Crystal record: NiSnS3 (R3m)

This crystal was modelled from MnSnS3 (R3m; itself made from Bi2Te3 by substitution) by replacing Mn by Ni.

Structure relaxed by rev-vdW-DF2 in the program VASP.

Computing times, on virtual CPUs of a shared server
Method | k-points | One run
rev-vdW-DF2 (VASP) | 13×13×13 | 2.5 min on 4 CPUs
r2SCAN+rVV10 (VASP) | 13×13×13 | 10 min on 4 CPUs
One run is the wall time to compute the 5-atom cell from scratch, at fixed geometry with those k-points, plus any analysis of its bands, orbitals and charges, which differs between methods.

The density of states is a broadened average over interpolated bands, and can be 20% or more from the value at the Fermi level itself. The properties listed below are for a state with no moment on Ni. The formation energy's elemental references include the S8 molecule.

The crystal is trigonal (R3m). Its primitive cell in extended XYZ format, in Å:
5
Lattice="3.5732 0 0 -1.7866 -3.0945 0 0 2.063 -8.3559" pbc="T T T"
S 1.787 -1.032 -3.131
S 1.787 -1.032 -7.899
S 0 0 -5.666
Ni 1.787 1.032 -6.756
Sn 0 -2.063 -1.616

Formation energy (eV/atom): rev-vdW-DF2 gives −0.394
Volume per atom (Å³): rev-vdW-DF2 gives 18.48
Density of states at E_F (states/eV per atom): rev-vdW-DF2 gives 0.50

It has no band gap in rev-vdW-DF2, and the states at the Fermi level are mainly Ni d and S p.